Computed properties of PbMg2SSe2 (P-3m1)

PbMg2SSe2 was modelled from PbCd2SSe2 (P-3m1; itself made from CdSe by substitution) by replacing Cd by Mg.

Structure relaxed by PBE in a DFT program. Also run on that structure: the hybrid HSEsol. Relaxed separately: the machine-learned potential PET-OMAD-S and r2SCAN.

Computing times, on virtual CPUs of a shared Intel Xeon (Granite Rapids) server
Method | k-points | One run
PBE | 10×10×4 | 44 s on 1 CPU
r2SCAN | 10×10×4 | 39 s on 1 CPU
HSEsol | 6×6×2 | 3.4 min on 1 CPU
PET-OMAD-S | n/a | under 1 s on 1 CPU
One run is the wall time to compute the 6-atom cell from scratch, at fixed geometry with those k-points, plus any analysis of its bands, orbitals and charges, which differs between methods.

Spin-orbit coupling is left out of the properties listed below, though the crystal holds Pb. The formation energy's elemental references include the S8 molecule.

data_PbMg2SSe2
_symmetry_space_group_name_H-M 'P-3m1'
_symmetry_Int_Tables_number 164
_cell_length_a 3.973
_cell_length_b 3.973
_cell_length_c 10.002
_cell_angle_alpha 90
_cell_angle_beta 90
_cell_angle_gamma 120
loop_
_atom_site_label
_atom_site_fract_x
_atom_site_fract_y
_atom_site_fract_z
S1 0 0 0.5
Se1 0.6667 0.3333 0.2022
Mg1 0.3333 0.6667 0.3539
Pb1 0 0 0

Mg has 3 S at 2.72 and 3 Se at 2.75 Å; Pb has 6 Se at 3.06 Å.

Band gap (eV): PBE gives 1.09, HSEsol gives 1.56, r2SCAN gives 1.39
Formation energy (eV/atom): PBE gives −1.016, PET-OMAD-S gives −1.039, r2SCAN gives −1.204
Volume per atom (Å³): PBE gives 22.79, PET-OMAD-S gives 21.86, r2SCAN gives 22.39
Bulk modulus (GPa): PBE gives 58, PET-OMAD-S gives 61
Harmonic-mean electron mass (m_e): PBE gives 0.327, r2SCAN gives 0.359
Harmonic-mean hole mass (m_e): PBE gives 0.35, r2SCAN gives 0.39

In PBE the gap is indirect; the valence edge is mainly Se p and S p; the conduction edge is mainly Pb p and Mg s.

At 0 K, PBE finds no imaginary vibration at the zone centre.